Relaxed structures: TiIrAs

Biaxial strain was applied to TiIrAs in the (001) plane. Positive strain is tensile. Indices refer to the conventional cell of the ordered crystal (F-43m). The atoms and the rest of the lattice relaxed, so that the only stress is the imposed one.

TiIrAs (F-43m), relaxed in vdW-DF-C09 (SIESTA):
{"group": "F-43m", "cell": {"a": 5.902}, "sites": [["As", "4b", 0, 0, 0.5], ["Ir", "4d", 0.25, 0.25, 0.75], ["Ti", "4a", 0, 0, 0]]}

TiIrAs (F-43m), -1% biaxial strain in the (001) plane, relaxed in r2SCAN (VASP):
{"group": "I-4m2", "cell": {"a": 4.134, "c": 5.976}, "sites": [["As", "2b", 0, 0, 0.5], ["Ir", "2d", 0, 0.5, 0.75], ["Ti", "2a", 0, 0, 0]]}

TiIrAs (F-43m), -1% biaxial strain in the (001) plane, relaxed in PBEsol (Quantum ESPRESSO):
{"group": "I-4m2", "cell": {"a": 4.115, "c": 5.952}, "sites": [["As", "2b", 0, 0, 0.5], ["Ir", "2d", 0, 0.5, 0.75], ["Ti", "2a", 0, 0, 0]]}

TiIrAs (F-43m), -1% biaxial strain in the (001) plane, relaxed in LDA (GPAW):
{"group": "I-4m2", "cell": {"a": 4.082, "c": 5.906}, "sites": [["As", "2b", 0, 0, 0.5], ["Ir", "2d", 0, 0.5, 0.75], ["Ti", "2a", 0, 0, 0]]}

TiIrAs (F-43m), -1% biaxial strain in the (001) plane, relaxed in vdW-DF-C09 (SIESTA):
{"group": "I-4m2", "cell": {"a": 4.131, "c": 5.977}, "sites": [["As", "2b", 0, 0, 0.5], ["Ir", "2d", 0, 0.5, 0.75], ["Ti", "2a", 0, 0, 0]]}

TiIrAs (F-43m), -0.5% biaxial strain in the (001) plane, relaxed in r2SCAN (VASP):
{"group": "I-4m2", "cell": {"a": 4.155, "c": 5.94}, "sites": [["As", "2b", 0, 0, 0.5], ["Ir", "2d", 0, 0.5, 0.75], ["Ti", "2a", 0, 0, 0]]}

TiIrAs (F-43m), -0.5% biaxial strain in the (001) plane, relaxed in PBEsol (Quantum ESPRESSO):
{"group": "I-4m2", "cell": {"a": 4.136, "c": 5.915}, "sites": [["As", "2b", 0, 0, 0.5], ["Ir", "2d", 0, 0.5, 0.75], ["Ti", "2a", 0, 0, 0]]}

TiIrAs (F-43m), -0.5% biaxial strain in the (001) plane, relaxed in LDA (GPAW):
{"group": "I-4m2", "cell": {"a": 4.103, "c": 5.868}, "sites": [["As", "2b", 0, 0, 0.5], ["Ir", "2d", 0, 0.5, 0.75], ["Ti", "2a", 0, 0, 0]]}

TiIrAs (F-43m), -0.5% biaxial strain in the (001) plane, relaxed in vdW-DF-C09 (SIESTA):
{"group": "I-4m2", "cell": {"a": 4.152, "c": 5.94}, "sites": [["As", "2b", 0, 0, 0.5], ["Ir", "2d", 0, 0.5, 0.75], ["Ti", "2a", 0, 0, 0]]}

TiIrAs (F-43m), +0.5% biaxial strain in the (001) plane, relaxed in r2SCAN (VASP):
{"group": "I-4m2", "cell": {"a": 4.196, "c": 5.871}, "sites": [["As", "2b", 0, 0, 0.5], ["Ir", "2d", 0, 0.5, 0.75], ["Ti", "2a", 0, 0, 0]]}

TiIrAs (F-43m), +0.5% biaxial strain in the (001) plane, relaxed in PBEsol (Quantum ESPRESSO):
{"group": "I-4m2", "cell": {"a": 4.177, "c": 5.842}, "sites": [["As", "2b", 0, 0, 0.5], ["Ir", "2d", 0, 0.5, 0.75], ["Ti", "2a", 0, 0, 0]]}

TiIrAs (F-43m), +0.5% biaxial strain in the (001) plane, relaxed in LDA (GPAW):
{"group": "I-4m2", "cell": {"a": 4.144, "c": 5.796}, "sites": [["As", "2b", 0, 0, 0.5], ["Ir", "2d", 0, 0.5, 0.75], ["Ti", "2a", 0, 0, 0]]}

TiIrAs (F-43m), +0.5% biaxial strain in the (001) plane, relaxed in vdW-DF-C09 (SIESTA):
{"group": "I-4m2", "cell": {"a": 4.194, "c": 5.864}, "sites": [["As", "2b", 0, 0, 0.5], ["Ir", "2c", 0, 0.5, 0.25], ["Ti", "2a", 0, 0, 0]]}

TiIrAs (F-43m), +1% biaxial strain in the (001) plane, relaxed in r2SCAN (VASP):
{"group": "I-4m2", "cell": {"a": 4.217, "c": 5.837}, "sites": [["As", "2b", 0, 0, 0.5], ["Ir", "2c", 0, 0.5, 0.25], ["Ti", "2a", 0, 0, 0]]}

TiIrAs (F-43m), +1% biaxial strain in the (001) plane, relaxed in PBEsol (Quantum ESPRESSO):
{"group": "I-4m2", "cell": {"a": 4.198, "c": 5.807}, "sites": [["As", "2b", 0, 0, 0.5], ["Ir", "2c", 0, 0.5, 0.25], ["Ti", "2a", 0, 0, 0]]}

TiIrAs (F-43m), +1% biaxial strain in the (001) plane, relaxed in LDA (GPAW):
{"group": "I-4m2", "cell": {"a": 4.164, "c": 5.76}, "sites": [["As", "2b", 0, 0, 0.5], ["Ir", "2d", 0, 0.5, 0.75], ["Ti", "2a", 0, 0, 0]]}

TiIrAs (F-43m), +1% biaxial strain in the (001) plane, relaxed in vdW-DF-C09 (SIESTA):
{"group": "I-4m2", "cell": {"a": 4.215, "c": 5.828}, "sites": [["As", "2b", 0, 0, 0.5], ["Ir", "2d", 0, 0.5, 0.75], ["Ti", "2a", 0, 0, 0]]}

TiIrAs (F-43m), +1% biaxial strain in the (001) plane, other dimensions held, relaxed in r2SCAN (VASP):
{"group": "I-4m2", "cell": {"a": 4.217, "c": 5.905}, "sites": [["As", "2b", 0, 0, 0.5], ["Ir", "2c", 0, 0.5, 0.25], ["Ti", "2a", 0, 0, 0]]}

TiIrAs (F-43m), +1% biaxial strain in the (001) plane, other dimensions held, relaxed in PBEsol (Quantum ESPRESSO):
{"group": "I-4m2", "cell": {"a": 4.198, "c": 5.878}, "sites": [["As", "2b", 0, 0, 0.5], ["Ir", "2c", 0, 0.5, 0.25], ["Ti", "2a", 0, 0, 0]]}

TiIrAs (F-43m), +1% biaxial strain in the (001) plane, other dimensions held, relaxed in LDA (GPAW):
{"group": "I-4m2", "cell": {"a": 4.164, "c": 5.831}, "sites": [["As", "2b", 0, 0, 0.5], ["Ir", "2d", 0, 0.5, 0.75], ["Ti", "2a", 0, 0, 0]]}

TiIrAs (F-43m), +1% biaxial strain in the (001) plane, other dimensions held, relaxed in vdW-DF-C09 (SIESTA):
{"group": "I-4m2", "cell": {"a": 4.215, "c": 5.902}, "sites": [["As", "2b", 0, 0, 0.5], ["Ir", "2d", 0, 0.5, 0.75], ["Ti", "2a", 0, 0, 0]]}
